Crystal record: In9GaPb2 (P4/mmm)

In9GaPb2 was derived from In9GaSn2 (Pmmm) by replacing Sn by Pb.

We optimised the atoms and lattice with plane-wave r2SCAN in VASP, keeping the symmetry. For comparison we relaxed it with PBEsol (VASP), the machine-learned potential PET-OMat-S and BEEF-vdW (VASP).

Computing times, on virtual CPUs of a shared Intel Xeon server
Method | k-points | One run
r2SCAN (VASP) | 6×6×2 | not given
r2SCAN (GPAW) | 6×6×2 | 14 min on 8 CPUs
PBEsol (VASP) | 6×6×2 | not given
BEEF-vdW (VASP) | 6×6×2 | not given
PET-OMat-S | n/a | under 1 s on 1 CPU
One run is the wall time to compute the 12-atom cell from scratch, at fixed geometry with those k-points, plus any analysis of its bands, orbitals and charges, which differs between methods.

BEEF-vdW is a GGA with nonlocal correlation for dispersion forces, fitted with surface chemistry in mind. The density of states is a broadened average over interpolated bands, and can be 20% or more from the value at the Fermi level itself.

The crystal is tetragonal (P4/mmm). Its primitive cell in extended XYZ format, in Å:
12
Lattice="0 -5.081 0 0 0 5.081 -12.4696 0 0" pbc="T T T"
Ga -6.235 0 2.54
In 0 0 0
In -6.235 -2.54 0
In 0 -2.54 2.54
In -4.323 0 0
In -8.147 0 0
In -2.12 -2.54 0
In -10.35 -2.54 0
In -4.323 -2.54 2.54
In -8.147 -2.54 2.54
Pb -2.178 0 2.54
Pb -10.291 0 2.54

Property | r2SCAN | PBEsol | PET-OMat-S | BEEF-vdW
Formation energy (eV/atom) | 0.034 | 0.015 | 0.007 | 0.008
Volume per atom (Å³) | 26.83 | 25.95 | 27.67 | 28.99
Density of states within 0.4 eV of E_F (states/eV per atom) | 0.46 | 0.48 | n/a | 0.50
Highest phonon at Γ (cm⁻¹) | n/a | 112 | 101 | n/a

It has no band gap in r2SCAN.

At 0 K, PBEsol finds no imaginary vibration at the zone centre, though PET-OMat-S finds almost no stiffness against one strain. In r2SCAN it is unstable against its elements.